Hexagonal Y3AgAl3Si2 from first principles

Y3AgAl3Si2 was derived from Y3PdAl3Si2 (P-62m) by replacing Pd by Ag.

Method
The geometry is from r2SCAN (our DFT code, 500 eV cutoff) under symmetry constraints. Values from the hybrid HSE06 (our DFT code) and PBEsol (our DFT code) follow a separate relaxation.

Computing times, on virtual CPUs of a shared AMD EPYC server
Method | k-points | One run
r2SCAN (our DFT code) | 5×5×7 | 28 s on 1 CPU
PBEsol (our DFT code) | 5×5×7 | 19 s on 1 CPU
r2SCAN+SOC (our DFT code) | 5×5×7 | 62 s on 1 CPU
MS-PBEl (VASP) | 5×5×7 | not given
HSEsol (our DFT code) | 5×5×7 | 54 s on 4 CPUs
HSE06 (our DFT code) | 5×5×7 | 50 s on 4 CPUs
One run is the wall time to compute the 9-atom cell from scratch, at fixed geometry with those k-points, plus any analysis of its bands, orbitals and charges, which differs between methods.

The resistivity is only the part that phonons cause in a perfect, ordered crystal, by the Boltzmann equation with harmonic phonons and no thermal expansion. In tests, half of 74 compounds measured 1.1 to 2 times r2SCAN's value, or 1.2 to 2.1 times PBEsol's, in part from their defects. A quarter measured more, carbides often several times as much, and a few about a third less than was computed. The mean over directions is the inverse of the mean conductivity, and is near a polycrystal's value. HSE06 tends to make a metal's bands too wide and its moments too large, so a GGA is often nearer to measurement.

Structure
The crystal is hexagonal (P-62m). Its primitive cell in fractional coordinates:
a, b, c = 6.951, 6.951, 4.277 Å; α, β, γ = 90°, 90°, 120°
Al 0.7565 0 0.5
Al 0.2435 0.2435 0.5
Al 0 0.7565 0.5
Si 0.3333 0.6667 0.5
Si 0.6667 0.3333 0.5
Y 0.4175 0 0
Y 0.5825 0.5825 0
Y 0 0.4175 0
Ag 0 0 0

Properties
Property | r2SCAN | HSE06 | PBEsol
Formation energy (eV/atom) | −0.648 | −0.664 | −0.657
Volume per atom (Å³) | 19.88 | 19.86 | 19.40
Resistivity from phonons at 300 K (mean over directions), in μΩ cm | 52.8 | n/a | 54.5
Bulk modulus (GPa) | n/a | 90 | 92

It has no band gap in r2SCAN, and the states at the Fermi level are mainly Y d and Al p. It has none in HSEsol or HSE06 either.

Stability
At 0 K, r2SCAN finds no imaginary vibration in a supercell of 108 atoms.